Relaxed structures: ZrNi4Zn

In ZrNi4Zn, every Zn atom was replaced by Cu, In or Sn. Each began in the structure of ZrNi4Zn, and the atoms and the lattice relaxed within its symmetry.

ZrNi4Zn (F-43m), relaxed in r2SCAN (our DFT code):
{"group": "F-43m", "cell": {"a": 6.711}, "sites": [["Ni", "16e", 0.1241, 0.1241, 0.6241], ["Zn", "4c", 0.25, 0.25, 0.25], ["Zr", "4a", 0, 0, 0]]}

ZrNi4Zn (F-43m), relaxed in LDA (GPAW):
{"group": "F-43m", "cell": {"a": 6.61}, "sites": [["Ni", "16e", 0.1242, 0.1242, 0.6242], ["Zn", "4c", 0.25, 0.25, 0.25], ["Zr", "4a", 0, 0, 0]]}

ZrNi4Zn (F-43m), relaxed in r2SCAN+rVV10 (VASP):
{"group": "F-43m", "cell": {"a": 6.694}, "sites": [["Ni", "16e", 0.1241, 0.1241, 0.6241], ["Zn", "4c", 0.25, 0.25, 0.25], ["Zr", "4a", 0, 0, 0]]}

ZrNi4Zn (F-43m), relaxed in MS-B86bl (VASP):
{"group": "F-43m", "cell": {"a": 6.716}, "sites": [["Ni", "16e", 0.1242, 0.1242, 0.6242], ["Zn", "4c", 0.25, 0.25, 0.25], ["Zr", "4a", 0, 0, 0]]}

ZrNi4Cu (F-43m), relaxed in LDA (GPAW):
{"group": "F-43m", "cell": {"a": 6.566}, "sites": [["Cu", "4c", 0.25, 0.25, 0.25], ["Ni", "16e", 0.1241, 0.1241, 0.6241], ["Zr", "4a", 0, 0, 0]]}

ZrNi4Cu (F-43m), relaxed in MS-B86bl (VASP):
{"group": "F-43m", "cell": {"a": 6.665}, "sites": [["Cu", "4c", 0.25, 0.25, 0.25], ["Ni", "16e", 0.1241, 0.1241, 0.6241], ["Zr", "4a", 0, 0, 0]]}

ZrNi4In (F-43m), relaxed in LDA (GPAW):
{"group": "F-43m", "cell": {"a": 6.754}, "sites": [["In", "4c", 0.25, 0.25, 0.25], ["Ni", "16e", 0.1248, 0.1248, 0.6248], ["Zr", "4a", 0, 0, 0]]}

ZrNi4In (F-43m), relaxed in MS-B86bl (VASP):
{"group": "F-43m", "cell": {"a": 6.862}, "sites": [["In", "4c", 0.25, 0.25, 0.25], ["Ni", "16e", 0.1249, 0.1249, 0.6249], ["Zr", "4a", 0, 0, 0]]}

ZrNi4Sn (F-43m), relaxed in r2SCAN (our DFT code):
{"group": "F-43m", "cell": {"a": 6.866}, "sites": [["Ni", "16e", 0.1253, 0.1253, 0.6253], ["Sn", "4c", 0.25, 0.25, 0.25], ["Zr", "4a", 0, 0, 0]]}

ZrNi4Sn (F-43m), relaxed in PBEsol (our DFT code):
{"group": "F-43m", "cell": {"a": 6.836}, "sites": [["Ni", "16e", 0.1253, 0.1253, 0.6253], ["Sn", "4c", 0.25, 0.25, 0.25], ["Zr", "4a", 0, 0, 0]]}

ZrNi4Sn (F-43m), relaxed in LDA (GPAW):
{"group": "F-43m", "cell": {"a": 6.764}, "sites": [["Ni", "16e", 0.1252, 0.1252, 0.6252], ["Sn", "4c", 0.25, 0.25, 0.25], ["Zr", "4a", 0, 0, 0]]}

ZrNi4Sn (F-43m), relaxed in r2SCAN+rVV10 (VASP):
{"group": "F-43m", "cell": {"a": 6.85}, "sites": [["Ni", "16e", 0.1253, 0.1253, 0.6253], ["Sn", "4c", 0.25, 0.25, 0.25], ["Zr", "4a", 0, 0, 0]]}

ZrNi4Sn (F-43m), relaxed in MS-B86bl (VASP):
{"group": "F-43m", "cell": {"a": 6.862}, "sites": [["Ni", "16e", 0.1254, 0.1254, 0.6254], ["Sn", "4c", 0.25, 0.25, 0.25], ["Zr", "4a", 0, 0, 0]]}

ZrNi4Sn (F-43m), held on the lattice of ZrNi4Zn, relaxed in r2SCAN (our DFT code):
{"group": "F-43m", "cell": {"a": 6.711}, "sites": [["Ni", "16e", 0.1251, 0.1251, 0.6251], ["Sn", "4c", 0.25, 0.25, 0.25], ["Zr", "4a", 0, 0, 0]]}

ZrNi4Sn (F-43m), held on the lattice of ZrNi4Zn, relaxed in PBEsol (our DFT code):
{"group": "F-43m", "cell": {"a": 6.684}, "sites": [["Ni", "16e", 0.1252, 0.1252, 0.6252], ["Sn", "4c", 0.25, 0.25, 0.25], ["Zr", "4a", 0, 0, 0]]}

ZrNi4Sn (F-43m), held on the lattice of ZrNi4Zn, relaxed in LDA (GPAW):
{"group": "F-43m", "cell": {"a": 6.61}, "sites": [["Ni", "16e", 0.1251, 0.1251, 0.6251], ["Sn", "4c", 0.25, 0.25, 0.25], ["Zr", "4a", 0, 0, 0]]}

ZrNi4Sn (F-43m), held on the lattice of ZrNi4Zn, relaxed in r2SCAN+rVV10 (VASP):
{"group": "F-43m", "cell": {"a": 6.694}, "sites": [["Ni", "16e", 0.1252, 0.1252, 0.6252], ["Sn", "4c", 0.25, 0.25, 0.25], ["Zr", "4a", 0, 0, 0]]}

ZrNi4Sn (F-43m), held on the lattice of ZrNi4Zn, relaxed in MS-B86bl (VASP):
{"group": "F-43m", "cell": {"a": 6.716}, "sites": [["Ni", "16e", 0.1252, 0.1252, 0.6252], ["Sn", "4c", 0.25, 0.25, 0.25], ["Zr", "4a", 0, 0, 0]]}
